Relaxed structures: InGa2N3

One point defect at a time was put into InGa2N3: Ga vacancy (site 1 of 4); Cu interstitial. The perfect cell has 24 atoms. Its lattice was held, and the atoms relaxed.

A neutral Ga vacancy (site 1 of 4) in InGa2N3 (Cm), 24-atom cell, spin-polarized, relaxed in PBEsol:
23
Lattice="0 -6.5679 0 -1.9256 3.2839 5.3916 -6.6589 1.642 -5.3631" pbc="T T T"
In -6.639 1.648 -5.313
Ga -7.588 -3.285 -2.668
Ga -4.809 -1.636 -2.658
Ga -7.556 0.003 -2.613
Ga -4.76 1.643 -2.649
N -2.984 -1.646 -2.135
N -5.73 -3.286 -2.028
N -5.698 0.007 -1.987
N -2.958 -4.93 -1.944
Ga -5.723 -3.276 -0.025
In -0.05 -3.282 0.026
Ga -5.706 0.005 -0.004
Ga -2.893 1.629 -0.035
N -3.933 -3.467 0.584
N -3.919 0.163 0.589
N -6.582 1.65 0.74
N -1.125 -4.935 0.764
N -6.512 -1.631 0.759
N -0.915 -1.633 0.876
In -3.788 -3.261 2.661
In -3.796 -0.033 2.656
N -1.768 -3.284 3.331
N -1.775 -0.001 3.322

A neutral Cu interstitial in InGa2N3 (Cm), 24-atom cell, relaxed in PBEsol:
25
Lattice="0 -6.5679 0 -1.9256 3.2839 5.3916 -6.6589 1.642 -5.3631" pbc="T T T"
Ga -4.722 -1.58 -2.773
Ga -4.798 -4.858 -2.687
N -5.757 -3.248 -2.13
N -5.754 0.094 -2.136
N -3.021 -4.856 -1.958
N -3 -1.58 -1.975
Cu -6.624 -1.569 -1.312
Ga -2.987 -1.586 -0.059
Ga -2.951 -4.851 -0.048
Ga -5.685 -3.282 0.002
Ga -5.672 0.129 0.007
In -0.11 0.06 0.046
N -3.858 -3.228 0.509
N -3.84 0.074 0.506
N -1.167 -4.827 0.682
N -1.194 -1.611 0.672
N -6.557 1.705 0.688
N -6.544 -1.574 0.763
Ga -1.016 -4.911 2.582
In -3.886 -3.205 2.634
Ga -1.019 -1.526 2.573
In -3.874 0.053 2.633
N -1.853 -3.218 3.231
N -1.841 0.064 3.25
In -1.928 0.07 5.363
